Tetragonal Cs2AlBr5 from first principles

This crystal was derived from Cs2AlF5 (P4/mmm) by replacing F by Br.

How was it computed?
Our DFT code relaxed the cell in HSE06, with our DFT code's soft PAW datasets, plane waves to 420 eV, Gaussian smearing of 0.02 eV. A copy was also relaxed with r2SCAN (our DFT code) and the machine-learned potential PET-MAD-S 1.6.

Computing times, on virtual CPUs of a shared AMD EPYC server
Method | k-points | One run
HSE06 (our DFT code) | 3×3×5 | 36 s on 2 CPUs
HSE06 (VASP) | 2×2×3 | not given
r2SCAN (our DFT code) | 3×3×5 | 30 s on 1 CPU
SCAN (VASP) | 3×3×5 | not given
mTASK (VASP) | 3×3×5 | not given
DSH (VASP) | 2×2×3 | not given
HSE06+BSE (VASP) | 4×4×6 | not given
PET-MAD-S 1.6 | n/a | under 1 s on 1 CPU
One run is the wall time to compute the 8-atom cell from scratch, at fixed geometry with those k-points, plus any analysis of its bands, orbitals and charges, which differs between methods. One run of DSH (VASP) leaves out the run for its permittivity. Semilocal runs correct the energies, forces and stresses of HSE06 (VASP) for a coarse k-mesh, and a single run's time leaves them out. The time of a method with +BSE in its name includes its semilocal bands and screening, but not the run whose gap it borrows.

A machine-learned potential finds that this structure, once disturbed, distorts and gains at least 6 meV per atom. The formation energy's elemental references include the Br2 molecule.

What does the calculation predict?
Band gap (eV): HSE06 gives 3.81, r2SCAN gives 3.18
Formation energy (eV/atom): HSE06 gives −1.664, r2SCAN gives −1.799, PET-MAD-S 1.6 gives −1.811
Volume per atom (Å³): HSE06 gives 39.83, r2SCAN gives 38.85, PET-MAD-S 1.6 gives 38.96
Bulk modulus (GPa): PET-MAD-S 1.6 gives 11
Harmonic-mean electron mass (m_e): r2SCAN gives 0.531

In HSE06 the gap is nearly direct; the conduction edge is mainly Al s and Br p. The hybrid DSH in the program VASP disagrees on the band gap, giving 5.70 eV. mTASK in the program VASP disagrees on the harmonic-mean electron mass, giving 0.769 m_e. Excitons were added by the Bethe-Salpeter equation (HSE06+BSE, in VASP), on r2SCAN bands moved rigidly to the gap of HSE06. In tests, such excitons' binding energies lay 10 to 90% above those of published calculations. The ions are held still. In a polar crystal their screening weakens the real binding, at times severalfold if it is well under 1 eV. The equation's k-mesh and limited bands can put its refractive index 5% off, or 10% near the absorption edge. HSE06's gap is often 1 to 3 eV too narrow in a wide-gap crystal, and about 1 eV in a thin film, which puts the excitons too low by as much, and an index up to 15% too high. In HSE06+BSE, the lowest direct exciton's binding energy is 1.11 eV and the mean refractive index at 589 nm is 1.85. The binding energy counts from the smallest direct gap, and that exciton is dark or weak.

What is known of its stability?
At 0 K, HSE06 finds it unstable, with imaginary vibration at the zone centre (down to 129i cm⁻¹), though PBEsol+D3(BJ) in the program GPAW finds no imaginary vibration at the zone centre.

Where are the atoms?
Tetragonal, P4/mmm (No. 123), with a = 7.758 Å, c = 5.294 Å
Br 1b (0, 0, 1/2), 4j (0.225, 0.225, 0)
Al 1a (0, 0, 0)
Cs 2e (0, 1/2, 1/2)